Relaxed structures: AsP5

In AsP5, a fraction x of the P atoms was replaced by Sb. Every composition used one cell of 6 atoms with 5 of these sites, and the atoms and the lattice relaxed.

AsP5 (Cm), relaxed in rev-vdW-DF2 (VASP):
{"group": "Cm", "cell": {"a": 10.562, "b": 3.385, "c": 7.901, "beta": 121.66}, "sites": [["As", "2a", 0.013, 0, 0.9933], ["P", "2a", 0.086, 0.5, 0.2363], ["P", "2a", 0.2102, 0, 0.6439], ["P", "2a", 0.2471, 0.5, 0.8583], ["P", "2a", 0.3956, 0, 0.2857], ["P", "2a", 0.4599, 0.5, 0.5061]]}

AsSb2P3 (Cm), relaxed in rev-vdW-DF2 (VASP):
{"group": "Cm", "cell": {"a": 11.429, "b": 3.727, "c": 7.988, "beta": 121.02}, "sites": [["As", "2a", 0.4969, 0.5, 0.0345], ["P", "2a", 0.0376, 0, 0.4935], ["P", "2a", 0.0939, 0.5, 0.7003], ["P", "2a", 0.3127, 0.5, 0.3759], ["Sb", "2a", 0.2588, 0, 0.1189], ["Sb", "2a", 0.3882, 0, 0.7533]]}

AsSb3P2 (Cm), relaxed in rev-vdW-DF2 (VASP):
{"group": "Cm", "cell": {"a": 11.485, "b": 3.903, "c": 8.167, "beta": 120.8}, "sites": [["As", "2a", 0.0201, 0, 0.9841], ["P", "2a", 0.207, 0, 0.6325], ["P", "2a", 0.3835, 0, 0.2682], ["Sb", "2a", 0.1, 0.5, 0.2491], ["Sb", "2a", 0.2544, 0.5, 0.8749], ["Sb", "2a", 0.4468, 0.5, 0.5147]]}

AsSb4P (Cm), relaxed in rev-vdW-DF2 (VASP):
{"group": "Cm", "cell": {"a": 11.516, "b": 4.063, "c": 8.205, "beta": 118.03}, "sites": [["As", "2a", 0.0123, 0, 0.9801], ["P", "2a", 0.3842, 0, 0.2687], ["Sb", "2a", 0.0931, 0.5, 0.2316], ["Sb", "2a", 0.2258, 0, 0.6365], ["Sb", "2a", 0.2569, 0.5, 0.905], ["Sb", "2a", 0.4395, 0.5, 0.5017]]}

AsSb5 (Cm), relaxed in r2SCAN+D3(BJ) (VASP):
{"group": "Cm", "cell": {"a": 12.096, "b": 4.108, "c": 8.741, "beta": 119.18}, "sites": [["As", "2a", 0.0121, 0, 0.9873], ["Sb", "2a", 0.0853, 0.5, 0.2188], ["Sb", "2a", 0.2218, 0, 0.6302], ["Sb", "2a", 0.2647, 0.5, 0.8821], ["Sb", "2a", 0.3705, 0, 0.2722], ["Sb", "2a", 0.4575, 0.5, 0.533]]}

AsSb5 (Cm), relaxed in rev-vdW-DF2 (VASP):
{"group": "Cm", "cell": {"a": 12.019, "b": 4.203, "c": 8.431, "beta": 119.36}, "sites": [["As", "2a", 0.018, 0, 0.9856], ["Sb", "2a", 0.0909, 0.5, 0.2285], ["Sb", "2a", 0.2194, 0, 0.6228], ["Sb", "2a", 0.2671, 0.5, 0.8872], ["Sb", "2a", 0.3633, 0, 0.2626], ["Sb", "2a", 0.4531, 0.5, 0.537]]}
